FeZn3Si2O8 (P21/c)

The starting structure is that of Mg3FeSi2O8 (P21/c), with Mg replaced by Zn.

Method
VASP relaxed the atoms and the lattice in PBE+U, with PBE PAW potentials (O, Si, Fe_pv, Zn), a 520 eV cutoff, Gaussian smearing of 0.05 eV, U = 5.3 eV on Fe d and 6×2×4 k-points along the computed cell's own vectors. r2SCAN was run once at that geometry, with no U, from the same starting spins. The spins are collinear and spin–orbit coupling is left out, so no moment has an orbital part. An atom's moment is the part within a sphere round it, so the atoms' moments needn't add up to the cell's. In a test, such moments on V to Ni lay typically 0.2 to 0.4 μB from measured ordered moments. In a test, a search of spin orders like the one below ended with antiparallel spins for three in four known antiferromagnets, and with parallel ones for seven in eight ferromagnets.

Computing times, on virtual CPUs of a shared Intel Xeon server
Method | k-points | Work | Runs | Total CPU time
PBE+U (VASP) | 6×2×4 | 1 cell of 28 atoms, relaxed | 3 | 9.2 h
r2SCAN (VASP) | 6×2×4 | 1 cell of 28 atoms, fixed geometry | 1 | 2.4 h
A total includes any relaxation, mostly from another method's geometry, and further runs for band edges, spin states, other properties or references, whose cells and meshes can differ.

The PBE+U formation energy is against the pure elements, each relaxed by the same method but with no U on Fe. It includes the fitted corrections of Wang et al. (2021) that the Materials Project uses: −0.687 eV for each O and −2.256 eV for each Fe. In a test on known compounds, such values lay typically 0.05 eV per atom from measured enthalpies, and over 0.18 in one case of ten. It doesn't show whether the crystal is stable against other compounds.

Structure
The crystal is monoclinic, P21/c (No. 14), with a = 4.876 Å, b = 10.469 Å, c = 7.751 Å, β = 128.1°. These and the sites are of the conventional cell, and the computed one has 28 atoms.

Element | Site | Position | Spin moment in PBE+U (μB) | Spin moment in r2SCAN (μB)
O | 4e | 0.4875, 0.0939, 0.2518 | 0.02 | 0.04
O | 4e | 0.0387, 0.4500, 0.2511 | 0.02 | 0.04
O | 4e | 0.1774, 0.1661, 0.4629 | 0.02 | 0.04
O | 4e | 0.7496, 0.1637, 0.0302 | 0.00 | 0.00
Si | 4e | 0.1795, 0.5968, 0.2517 | 0.00 | 0.00
Fe | 2d | 1/2, 0, 1/2 | 3.75 | 3.65
Zn | 2a | 0, 0, 0 | 0.00 | 0.00
Zn | 4e | 0.2640, 0.2810, 0.2504 | 0.00 | 0.00

Results
Property | Method and value
Net spin moment of the 28-atom cell | PBE+U gives 8.00 μB, r2SCAN gives 8.00 μB
Formation energy | PBE+U gives −2.343 eV/atom
Volume | PBE+U gives 11.12 Å³ per atom

In PBE+U the state given has parallel spins, and a gap at the computed k-points. Its spins started with sizes of 5 μB on Fe. The crystal was first relaxed from a start with parallel spins, and one other pattern of signs was then tried at that geometry. The first state is the one given. The other had antiparallel spins that cancel, and lay within 1 meV per atom of Fe of it, above or below. So small a difference leaves the true order open. The relaxation kept the symmetry of the atoms and their starting spins. Any distortions of under 0.02 Å were then averaged out.